Relaxed structures: Mg3InGaO6

In Mg3InGaO6, one O atom in 18 (site 3 of 6) was replaced by N or P. All runs used one cell of 33 atoms, in which the atoms and the lattice relaxed.

N substituting for O (site 3 of 6) in Mg3InGaO6 (R3m), 1 in 18, spin-polarized, relaxed in PBEsol (VASP):
33
Lattice="-5.0237 -2.9004 0.0019 5.0093 -2.8755 -0.0009 1.6707 0.9646 13.5652" pbc="T T T"
O 1.648 -4.812 0.992
O -0.007 -1.927 1.018
O 3.331 -1.926 0.991
Mg 1.66 -4.807 2.952
Mg -0.007 -1.926 2.999
Mg 3.341 -1.918 2.951
O -1.694 -2.901 3.529
O 1.681 -2.887 3.552
O 5.015 -2.86 3.551
Mg -1.715 -2.912 5.495
Mg 1.756 -2.871 5.519
Mg 5.065 -2.803 5.518
O 1.69 -4.779 6.042
O 3.38 -1.906 6.041
N -0.015 -1.931 6.08
O 1.69 -2.901 7.972
O 5.007 -2.846 7.972
Ga -3.355 -1.937 8.008
Ga -0.022 -1.935 8.001
Ga 3.334 -1.92 8.006
O -1.73 -2.921 8.082
O 1.623 -4.805 9.949
O 3.324 -1.951 9.948
O -0.01 -1.928 9.912
Mg -1.699 -2.903 10.428
Mg 1.651 -2.89 10.469
Mg -0.013 -0.009 10.469
O -1.687 -2.897 12.401
O 1.65 -2.885 12.424
O -0.008 -0.013 12.424
In -0.015 -1.931 13.507
In 3.325 -1.918 13.492
In 1.666 0.955 13.492

P substituting for O (site 3 of 6) in Mg3InGaO6 (R3m), 1 in 18, spin-polarized, relaxed in PBEsol (VASP):
33
Lattice="-5.0451 -2.9128 0.0003 5.0443 -2.9115 -0.0002 1.681 0.9705 13.8536" pbc="T T T"
O 1.678 -4.852 0.92
O 3.362 -1.945 0.92
O 0.002 -1.94 1.054
Mg 1.679 -4.853 2.843
Mg 3.362 -1.942 2.842
Mg 0 -1.941 3.072
O -1.777 -2.967 3.534
O 1.775 -2.967 3.536
O 5.044 -2.802 3.536
Mg -2.083 -3.144 5.474
Mg 2.084 -3.142 5.475
Mg 5.047 -2.447 5.474
P -0.001 -1.942 6.035
O 1.682 -4.851 6.269
O 3.365 -1.941 6.269
Ga 1.68 -4.853 8.297
O 1.744 -2.947 8.348
O 5.045 -2.84 8.348
Ga -0.002 -1.943 8.329
Ga 3.363 -1.942 8.297
O -1.747 -2.95 8.352
O -0.003 -1.943 10.217
O 1.679 -4.851 10.26
O 3.364 -1.943 10.259
Mg -1.697 -2.921 10.711
Mg 1.692 -2.917 10.712
Mg 5.046 -2.899 10.712
O -1.688 -2.916 12.688
O 1.675 -2.897 12.688
O 0.009 -0.013 12.688
In -3.364 -1.958 13.732
In 0.012 -1.934 13.745
In 3.349 -1.934 13.732

P substituting for O (site 3 of 6) in Mg3InGaO6 (R3m), 1 in 18, spin-polarized, relaxed in rSCAN (VASP):
33
Lattice="-5.043 -2.9116 -0.0111 5.0288 -2.887 0.0056 1.704 0.9838 13.8146" pbc="T T T"
O -3.382 -1.952 0.917
O 3.333 -1.936 0.929
O -0.023 -1.943 1.055
Mg -3.369 -1.957 2.828
Mg 3.336 -1.923 2.839
Mg -0.023 -1.944 3.058
O -1.799 -2.969 3.533
O 1.753 -2.962 3.518
O 5.012 -2.783 3.524
Mg 2.131 -3.067 5.43
Mg 5.11 -2.403 5.436
Mg -2.025 -3.099 5.496
P 0.037 -1.909 6.016
O 1.701 -4.752 6.238
O 3.435 -1.933 6.244
Ga 1.682 -4.813 8.263
O -1.737 -2.933 8.321
O 1.749 -2.91 8.324
O 5.055 -2.812 8.33
Ga 0.013 -1.922 8.308
Ga 3.374 -1.919 8.269
O 1.672 -4.817 10.225
O 0 -1.93 10.193
O 3.365 -1.925 10.231
Mg -1.693 -2.907 10.67
Mg 1.697 -2.893 10.683
Mg 5.043 -2.867 10.688
O -1.686 -2.903 12.637
O 1.676 -2.875 12.646
O 0.02 -0.006 12.646
In 0.012 -1.923 13.693
In 3.347 -1.915 13.697
In 1.687 0.96 13.697
